Relaxed structures: TiCu2Al2

In TiCu2Al2, every Al atom was replaced by Co, Ni or Pt. Each began in the structure of TiCu2Al2, and the atoms and the lattice relaxed within its symmetry.

TiCu2Al2 (I4/mmm), spin-polarized, relaxed in PBEsol (our DFT code):
{"group": "I4/mmm", "cell": {"a": 3.017, "c": 15.326}, "sites": [["Al", "4e", 0, 0, 0.3083], ["Cu", "4e", 0, 0, 0.1072], ["Ti", "2b", 0, 0, 0.5]]}

TiCu2Al2 (I4/mmm), spin-polarized, relaxed in rev-vdW-DF2 (VASP):
{"group": "I4/mmm", "cell": {"a": 3.041, "c": 15.414}, "sites": [["Al", "4e", 0, 0, 0.3082], ["Cu", "4e", 0, 0, 0.1068], ["Ti", "2b", 0, 0, 0.5]]}

TiCu2Al2 (I4/mmm), spin-polarized, relaxed in SCAN+rVV10 (VASP):
{"group": "I4/mmm", "cell": {"a": 3.004, "c": 15.31}, "sites": [["Al", "4e", 0, 0, 0.3084], ["Cu", "4e", 0, 0, 0.1108], ["Ti", "2b", 0, 0, 0.5]]}

TiCu2Al2 (I4/mmm), spin-polarized, relaxed in r2SCAN+rVV10 (our DFT code):
{"group": "I4/mmm", "cell": {"a": 3.005, "c": 15.431}, "sites": [["Al", "4e", 0, 0, 0.3074], ["Cu", "4e", 0, 0, 0.1093], ["Ti", "2b", 0, 0, 0.5]]}

TiCu2Al2 (I4/mmm), spin-polarized, relaxed in HSE06 (our DFT code):
{"group": "I4/mmm", "cell": {"a": 3.045, "c": 15.457}, "sites": [["Al", "4e", 0, 0, 0.3082], ["Cu", "4e", 0, 0, 0.1086], ["Ti", "2b", 0, 0, 0.5]]}

TiCu2Co2 (I4/mmm), spin-polarized, relaxed in PBEsol (our DFT code):
{"group": "I4/mmm", "cell": {"a": 3.027, "c": 13.044}, "sites": [["Co", "4e", 0, 0, 0.2953], ["Cu", "4e", 0, 0, 0.1062], ["Ti", "2b", 0, 0, 0.5]]}

TiCu2Co2 (I4/mmm), spin-polarized, relaxed in r2SCAN+rVV10 (our DFT code):
{"group": "I4/mmm", "cell": {"a": 3.037, "c": 13.15}, "sites": [["Co", "4e", 0, 0, 0.2945], ["Cu", "4e", 0, 0, 0.1063], ["Ti", "2b", 0, 0, 0.5]]}

TiCu2Ni2 (I4/mmm), spin-polarized, unstable to distortion according to a learned potential, relaxed in PBEsol (our DFT code):
{"group": "I4/mmm", "cell": {"a": 3.071, "c": 12.626}, "sites": [["Cu", "4e", 0, 0, 0.1066], ["Ni", "4e", 0, 0, 0.3011], ["Ti", "2b", 0, 0, 0.5]]}

TiCu2Ni2 (I4/mmm), spin-polarized, unstable to distortion according to a learned potential, relaxed in r2SCAN+rVV10 (our DFT code):
{"group": "I4/mmm", "cell": {"a": 3.062, "c": 12.718}, "sites": [["Cu", "4e", 0, 0, 0.1076], ["Ni", "4e", 0, 0, 0.3007], ["Ti", "2b", 0, 0, 0.5]]}

TiCu2Pt2 (I4/mmm), unstable to distortion according to a learned potential, relaxed in PBEsol (our DFT code):
{"group": "I4/mmm", "cell": {"a": 3.249, "c": 13.134}, "sites": [["Cu", "4e", 0, 0, 0.0963], ["Pt", "4e", 0, 0, 0.3086], ["Ti", "2b", 0, 0, 0.5]]}

TiCu2Pt2 (I4/mmm), unstable to distortion according to a learned potential, relaxed in rev-vdW-DF2 (VASP):
{"group": "I4/mmm", "cell": {"a": 3.28, "c": 13.226}, "sites": [["Cu", "4e", 0, 0, 0.0962], ["Pt", "4e", 0, 0, 0.309], ["Ti", "2b", 0, 0, 0.5]]}

TiCu2Pt2 (I4/mmm), unstable to distortion according to a learned potential, relaxed in SCAN+rVV10 (VASP):
{"group": "I4/mmm", "cell": {"a": 3.257, "c": 12.961}, "sites": [["Cu", "4e", 0, 0, 0.0983], ["Pt", "4e", 0, 0, 0.308], ["Ti", "2b", 0, 0, 0.5]]}

TiCu2Pt2 (I4/mmm), unstable to distortion according to a learned potential, relaxed in r2SCAN+rVV10 (our DFT code):
{"group": "I4/mmm", "cell": {"a": 3.26, "c": 13.13}, "sites": [["Cu", "4e", 0, 0, 0.0964], ["Pt", "4e", 0, 0, 0.3091], ["Ti", "2b", 0, 0, 0.5]]}

TiCu2Pt2 (I4/mmm), unstable to distortion according to a learned potential, relaxed in HSE06 (our DFT code):
{"group": "I4/mmm", "cell": {"a": 3.295, "c": 13.075}, "sites": [["Cu", "4e", 0, 0, 0.0969], ["Pt", "4e", 0, 0, 0.3097], ["Ti", "2b", 0, 0, 0.5]]}

TiCu2Ni2 (I4/mmm), held on the lattice of TiCu2Al2, spin-polarized, relaxed in r2SCAN (our DFT code):
{"group": "I4/mmm", "cell": {"a": 3.014, "c": 15.455}, "sites": [["Cu", "4e", 0, 0, 0.1181], ["Ni", "4e", 0, 0, 0.2892], ["Ti", "2b", 0, 0, 0.5]]}

TiCu2Ni2 (I4/mmm), held on the lattice of TiCu2Al2, spin-polarized, relaxed in PBEsol (our DFT code):
{"group": "I4/mmm", "cell": {"a": 3.017, "c": 15.326}, "sites": [["Cu", "4e", 0, 0, 0.1168], ["Ni", "4e", 0, 0, 0.2912], ["Ti", "2b", 0, 0, 0.5]]}

TiCu2Ni2 (I4/mmm), held on the lattice of TiCu2Al2, spin-polarized, relaxed in r2SCAN+rVV10 (our DFT code):
{"group": "I4/mmm", "cell": {"a": 3.005, "c": 15.431}, "sites": [["Cu", "4e", 0, 0, 0.1181], ["Ni", "4e", 0, 0, 0.2893], ["Ti", "2b", 0, 0, 0.5]]}
